Crystal record: Cs2Ge3Te5 (C2/m)

The starting structure is a calculated one from the Alexandria database (agm005592198).

How was it computed?
We optimised the atoms and lattice with plane-wave r2SCAN in our DFT code, keeping the symmetry. We then ran the hybrid HSE06 (our DFT code) on the result. For comparison we relaxed it with PBEsol (our DFT code).

Computing times, on virtual CPUs of a shared AMD EPYC server
Method | k-points | One run
r2SCAN (our DFT code) | 6×6×6 | 1.9 min on 2 CPUs
r2SCAN (VASP) | 6×6×6 | not given
PBEsol (our DFT code) | 6×6×6 | 2.1 min on 1 CPU
SCAN+rVV10 (VASP) | 6×6×6 | not given
r2SCAN+rVV10 (our DFT code) | 6×6×6 | 65 s on 2 CPUs
HSE06 (our DFT code) | 4×4×4 | 67 s on 4 CPUs
HISS (our DFT code) | 4×4×4 | 64 s on 4 CPUs
HSE06 (VASP) | 4×4×4 | not given
One run is the wall time to compute the 10-atom cell from scratch, at fixed geometry with those k-points, plus any analysis of its bands, orbitals and charges, which differs between methods.

Spin-orbit coupling is left out of the properties listed below, though the crystal holds Te.

Where are the atoms?
The crystal is monoclinic (C2/m). Its primitive cell in POSCAR format:
Cs2Ge3Te5
1.0
0 -4.3676 0
-8.8838 2.1838 0.0598
-3.6449 2.1838 -10.0155
Ge Te Cs
3 5 2
Direct
0 0 0
0.5417 0.7853 0.2981
0.4583 0.2147 0.7019
0.5 0.5 0.5
0.8664 0.0172 0.7157
0.1336 0.9828 0.2843
0.593 0.2458 0.9403
0.407 0.7542 0.0597
0.8145 0.3648 0.2641
0.1855 0.6352 0.7359

Cs has 7 Te at 3.82 to 4.05 Å.

What does the calculation predict?
Property | Method and value
Band gap (eV) | r2SCAN gives 0.08, HSE06 gives 0.23, PBEsol gives 0.00
Formation energy (eV/atom) | r2SCAN gives −0.480, PBEsol gives −0.406
Volume per atom (Å³) | r2SCAN gives 38.96, PBEsol gives 37.19
Bulk modulus (GPa) | PBEsol gives 19
Shear modulus (GPa) | PBEsol gives 7
Debye temperature from elasticity (K) | PBEsol gives 120

What is known of its stability?
At 0 K, PBEsol finds no imaginary vibration at the zone centre.